Orthorhombic CdSn7O8 from first principles

The starting structure is that of SnO (P4/nmm), with 1/8 of the Sn replaced by Cd in one ordered arrangement.

How was it computed?
r2SCAN+rVV10: meta-GGA DFT (our DFT code), gave the structure
rVV10: plane-wave DFT (our DFT code), relaxed for itself

Computing times, on virtual CPUs of a shared AMD EPYC server
Method | k-points | One run
r2SCAN+rVV10 (our DFT code) | 8×2×6 | 80 s on 2 CPUs
r2SCAN+rVV10 (VASP) | 8×2×6 | not given
rVV10 (our DFT code) | 8×2×6 | 88 s on 1 CPU
r2SCAN (our DFT code) | 8×2×6 | 82 s on 1 CPU
HSE06 (our DFT code) | 8×2×6 | 2.5 min on 6 CPUs
One run is the wall time to compute the 16-atom cell from scratch, at fixed geometry with those k-points, plus any analysis of its bands, orbitals and charges, which differs between methods.

The density of states is a broadened average over interpolated bands, and can be 20% or more from the value at the Fermi level itself.

What does the calculation predict?
Property | Method and value
Formation energy (eV/atom) | r2SCAN+rVV10 gives −1.373, rVV10 gives −1.366
Volume per atom (Å³) | r2SCAN+rVV10 gives 16.77, rVV10 gives 18.43
Bulk modulus (GPa) | rVV10 gives 32
Density of states within 0.4 eV of E_F (states/eV per atom) | r2SCAN+rVV10 gives 0.10, rVV10 gives 0.11
Shear modulus (GPa) | rVV10 gives 14
Highest phonon at Γ (cm⁻¹) | rVV10 gives 467

It has no band gap in r2SCAN+rVV10. It has none in HSE06 either.

What is known of its stability?
At 0 K, rVV10 finds no imaginary vibration at the zone centre.

Where are the atoms?
data_CdSn7O8
_symmetry_space_group_name_H-M 'Pmm2'
_symmetry_Int_Tables_number 25
_cell_length_a 3.765
_cell_length_b 15.174
_cell_length_c 4.697
_cell_angle_alpha 90
_cell_angle_beta 90
_cell_angle_gamma 90
loop_
_atom_site_label
_atom_site_fract_x
_atom_site_fract_y
_atom_site_fract_z
O1 0.5 0.2491 0.9881
O2 0 0.3694 0.0053
O3 0.5 0 0.988
O4 0 0.1241 0.987
O5 0.5 0.5 0.0264
Cd1 0 0.5 0.2777
Sn1 0 0.2481 0.2352
Sn2 0.5 0.3818 0.7807
Sn3 0 0 0.2308
Sn4 0.5 0.1255 0.7422